Relaxed structures: La2O3

In La2O3, one La atom in 12 was replaced by Sr, Y or Zr. All runs used one cell of 30 atoms, in which the atoms and the lattice relaxed.

Sr substituting for La in La2O3 (P-3m1), 1 in 12, spin-polarized, relaxed in r2SCAN (VASP):
{"group": "P31m", "cell": {"a": 6.829, "c": 12.216}, "sites": [["La", "1a", 0, 0, 0.1233], ["La", "2b", "1/3", "2/3", 0.1227], ["La", "2b", "1/3", "2/3", 0.6243], ["La", "3c", 0, 0.6659, 0.3771], ["La", "3c", 0, 0.6674, 0.8757], ["O", "1a", 0, 0, 0.3229], ["O", "1a", 0, 0, 0.8321], ["O", "2b", "1/3", "2/3", 0.32], ["O", "2b", "1/3", "2/3", 0.8265], ["O", "3c", 0, 0.337, 0.0025], ["O", "3c", 0, 0.3447, 0.4934], ["O", "3c", 0, 0.6572, 0.6792], ["O", "3c", 0, 0.668, 0.1763], ["Sr", "1a", 0, 0, 0.6224]]}

Sr substituting for La in La2O3 (P-3m1), 1 in 12, spin-polarized, relaxed in PBEsol (VASP):
{"group": "P31m", "cell": {"a": 6.776, "c": 12.07}, "sites": [["La", "1a", 0, 0, 0.1229], ["La", "2b", "1/3", "2/3", 0.1224], ["La", "2b", "1/3", "2/3", 0.6237], ["La", "3c", 0, 0.666, 0.3774], ["La", "3c", 0, 0.6672, 0.8766], ["O", "1a", 0, 0, 0.3225], ["O", "1a", 0, 0, 0.8321], ["O", "2b", "1/3", "2/3", 0.3198], ["O", "2b", "1/3", "2/3", 0.826], ["O", "3c", 0, 0.3372, 0.0019], ["O", "3c", 0, 0.3452, 0.4935], ["O", "3c", 0, 0.6573, 0.6796], ["O", "3c", 0, 0.668, 0.1763], ["Sr", "1a", 0, 0, 0.6228]]}

Y substituting for La in La2O3 (P-3m1), 1 in 12, relaxed in r2SCAN (VASP):
{"group": "P31m", "cell": {"a": 6.772, "c": 12.19}, "sites": [["La", "1a", 0, 0, 0.1224], ["La", "2b", "1/3", "2/3", 0.1251], ["La", "2b", "1/3", "2/3", 0.6224], ["La", "3c", 0, 0.6685, 0.8752], ["La", "3c", 0, 0.6718, 0.3808], ["O", "1a", 0, 0, 0.3196], ["O", "1a", 0, 0, 0.8178], ["O", "2b", "1/3", "2/3", 0.3277], ["O", "2b", "1/3", "2/3", 0.8195], ["O", "3c", 0, 0.317, 0.5027], ["O", "3c", 0, 0.3311, 0.9977], ["O", "3c", 0, 0.6655, 0.1776], ["O", "3c", 0, 0.6768, 0.6735], ["Y", "1a", 0, 0, 0.6283]]}

Y substituting for La in La2O3 (P-3m1), 1 in 12, relaxed in PBEsol (VASP):
{"group": "P31m", "cell": {"a": 6.728, "c": 12.023}, "sites": [["La", "1a", 0, 0, 0.1221], ["La", "2b", "1/3", "2/3", 0.1249], ["La", "2b", "1/3", "2/3", 0.6218], ["La", "3c", 0, 0.6682, 0.8756], ["La", "3c", 0, 0.6717, 0.3812], ["O", "1a", 0, 0, 0.3199], ["O", "1a", 0, 0, 0.8181], ["O", "2b", "1/3", "2/3", 0.3273], ["O", "2b", "1/3", "2/3", 0.8195], ["O", "3c", 0, 0.3179, 0.5024], ["O", "3c", 0, 0.3315, 0.9977], ["O", "3c", 0, 0.6658, 0.1778], ["O", "3c", 0, 0.6766, 0.6734], ["Y", "1a", 0, 0, 0.6284]]}

Zr substituting for La in La2O3 (P-3m1), 1 in 12, relaxed in r2SCAN (VASP):
{"group": "P31m", "cell": {"a": 6.761, "c": 12.097}, "sites": [["La", "1a", 0, 0, 0.1206], ["La", "2b", "1/3", "2/3", 0.1268], ["La", "2b", "1/3", "2/3", 0.6218], ["La", "3c", 0, 0.6687, 0.8733], ["La", "3c", 0, 0.678, 0.3833], ["O", "1a", 0, 0, 0.3163], ["O", "1a", 0, 0, 0.8065], ["O", "2b", "1/3", "2/3", 0.3368], ["O", "2b", "1/3", "2/3", 0.8162], ["O", "3c", 0, 0.2891, 0.5096], ["O", "3c", 0, 0.3279, 0.9949], ["O", "3c", 0, 0.6636, 0.1786], ["O", "3c", 0, 0.6893, 0.6681], ["Zr", "1a", 0, 0, 0.6301]]}

Zr substituting for La in La2O3 (P-3m1), 1 in 12, relaxed in PBEsol (VASP):
{"group": "P31m", "cell": {"a": 6.715, "c": 11.943}, "sites": [["La", "1a", 0, 0, 0.1201], ["La", "2b", "1/3", "2/3", 0.1265], ["La", "2b", "1/3", "2/3", 0.6213], ["La", "3c", 0, 0.6685, 0.8738], ["La", "3c", 0, 0.6779, 0.3834], ["O", "1a", 0, 0, 0.3165], ["O", "1a", 0, 0, 0.8071], ["O", "2b", "1/3", "2/3", 0.336], ["O", "2b", "1/3", "2/3", 0.8163], ["O", "3c", 0, 0.2889, 0.5096], ["O", "3c", 0, 0.3284, 0.9951], ["O", "3c", 0, 0.6641, 0.1789], ["O", "3c", 0, 0.6879, 0.6681], ["Zr", "1a", 0, 0, 0.6295]]}
